Crystal record: Co2PtCu4 (P1)

Co2PtCu4 was derived from Pt3Cu4 (R3) by replacing 66.7% of the Pt by Co in an ordered pattern.

Method
PBEsol: plane-wave DFT (VASP), gave the structure
MACE-MPA-0: machine-learned potential, relaxed for itself
v2-sregTM: meta-GGA DFT (VASP), at the PBEsol geometry

Computing times, on virtual CPUs of a shared Intel Xeon server
Method | k-points | One run
PBEsol (VASP) | 8×8×8 | not given
v2-sregTM (VASP) | 8×8×8 | not given
r2SCAN (GPAW) | 8×8×8 | 47 min on 8 CPUs
MACE-MPA-0 | n/a | under 1 s on 1 CPU
PBEsol+DMFT (w2dynamics) | 8×8×8 | not given
One run is the wall time to compute the 7-atom cell from scratch, at fixed geometry with those k-points, plus any analysis of its bands, orbitals and charges, which differs between methods. DMFT's k-points and times are for primitive cells, which can have fewer atoms, and one run covers its bands and all the iterations of its loop.

v2-sregTM is a simplified and regularised form of Tao and Mo's meta-GGA. The density of states is a broadened average over interpolated bands, and can be 20% or more from the value at the Fermi level itself. Bulk Co2PtCu4 was computed with parallel spins. At its relaxed geometry under PBEsol, one antiparallel start ends about 180 meV per magnetic atom higher, and no other order was tried.

Structure
The crystal is triclinic (P1). Its primitive cell in fractional coordinates:
a, b, c = 4.427, 4.383, 4.435 Å; α, β, γ = 99.85°, 99.52°, 99.71°
Cu 0.3361 0.3406 0.3353
Cu 0.4835 0.6192 0.9111
Cu 0.8963 0.4701 0.613
Cu 0.6154 0.9039 0.467
Co 0.0318 0.7572 0.1881
Co 0.7752 0.199 0.0522
Pt 0.1935 0.0417 0.7649

Properties
Property | PBEsol | MACE-MPA-0 | v2-sregTM
Formation energy (eV/atom) | 0.046 | 0.042 | n/a
Spin moment per atom (μB) | 0.48 | n/a | 0.51
Volume per atom (Å³) | 11.70 | 12.28 | n/a
Bulk modulus (GPa) | n/a | 158 | n/a
Density of states within 0.4 eV of E_F (states/eV per atom) | 0.84 | n/a | 0.64

It has no band gap in PBEsol, and the states at the Fermi level are mainly Co d. Dynamical mean-field theory (PBEsol+DMFT in w2dynamics; U = 7.3 eV and J = 0.88 eV on Co d) describes the paramagnet at 600 K. Such results depend on U and J. The paramagnet is a metal whose quasiparticles are damped, so its mass enhancement is rough. It has a mass enhancement of 2.8 and unscreened d moments of up to 1.2 μB.

Stability
At 0 K, MACE-MPA-0 finds no imaginary vibration in a supercell of 56 atoms. In PBEsol it is unstable against its elements.